Crystal record: GaSc3B2N6 (Cm)

This crystal was derived from GaAl3B2N6 (Cm; itself made from AlN by substitution) by replacing Al by Sc.

The DFT code relaxed the cell in PBE, with the DFT code's soft PAW datasets, plane waves to 420 eV, Gaussian smearing of 0.02 eV. A copy was also relaxed with the machine-learned potential PET-OMAD-S+D3(BJ).

Computing times, on virtual CPUs of a shared Intel Xeon (Granite Rapids) server
Method | k-points | One run
PBE | 8×8×4 | 2.5 min on 1 CPU
PET-OMAD-S+D3(BJ) | n/a | under 1 s on 1 CPU
One run is the wall time to compute the 12-atom cell from scratch, at fixed geometry with those k-points, plus any analysis of its bands, orbitals and charges, which differs between methods.

A machine-learned potential finds that this structure, once disturbed, distorts and gains at least 185 meV per atom. In PBE, the valence edge lies off the points of symmetry and was only roughly located, which at times puts the hole mass 10% or more off.

The crystal is monoclinic, Cm (No. 8), with a = 11.422 Å, b = 3.182 Å, c = 7.276 Å, β = 101.0°. Its sites are B 2a (0.1265, 0, 0.227), 2a (0.0449, 0, 0.569); N 2a (0.8507, 0, 0.841), 2a (0.2404, 0, 0.157), 2a (0.5503, 0, 0.130), 2a (0.9161, 0, 0.473), 2a (0.1378, 0, 0.440), 2a (0.5765, 0, 0.705); Sc 2a (0.7026, 0, 0.976), 2a (0.4165, 0, 0.294), 2a (0.7474, 0, 0.562); Ga 2a (0.4503, 0, 0.867). Ga has 4 N at 1.94 to 2.03 Å; B has 4 N at 1.49 to 1.89 Å.

At 0 K, PBE finds it unstable, with imaginary vibration at the zone centre (down to 465i cm⁻¹).

Property | PBE | PET-OMAD-S+D3(BJ)
Band gap (eV) | 2.37 | n/a
Formation energy (eV/atom) | −0.962 | −1.204
Volume per atom (Å³) | 10.81 | 10.19
Harmonic-mean hole mass (m_e) | 1.29 | n/a
Mean electronic permittivity | 7.08 | n/a

In PBE the gap is indirect; the valence edge is mainly N p.